Relaxed structures: Ti2InN

In Ti2InN, every Ti atom was replaced by V, Mn or Fe. Each began in the structure of Ti2InN, and the atoms and the lattice relaxed within its symmetry.

Ti2InN (P63/mmc), relaxed in PBEsol:
{"group": "P6_3/mmc", "cell": {"a": 3.052, "c": 13.886}, "sites": [["In", "2c", "1/3", "2/3", 0.25], ["N", "2a", 0, 0, 0], ["Ti", "4f", "1/3", "2/3", 0.5793]]}

V2InN (P63/mmc), relaxed in PBEsol:
{"group": "P6_3/mmc", "cell": {"a": 2.99, "c": 13.203}, "sites": [["In", "2c", "1/3", "2/3", 0.25], ["N", "2a", 0, 0, 0], ["V", "4f", "1/3", "2/3", 0.5755]]}

V2InN (P63/mmc), held on the lattice of Ti2InN, relaxed in PBEsol:
{"group": "P6_3/mmc", "cell": {"a": 3.052, "c": 13.886}, "sites": [["In", "2c", "1/3", "2/3", 0.25], ["N", "2a", 0, 0, 0], ["V", "4f", "1/3", "2/3", 0.5719]]}
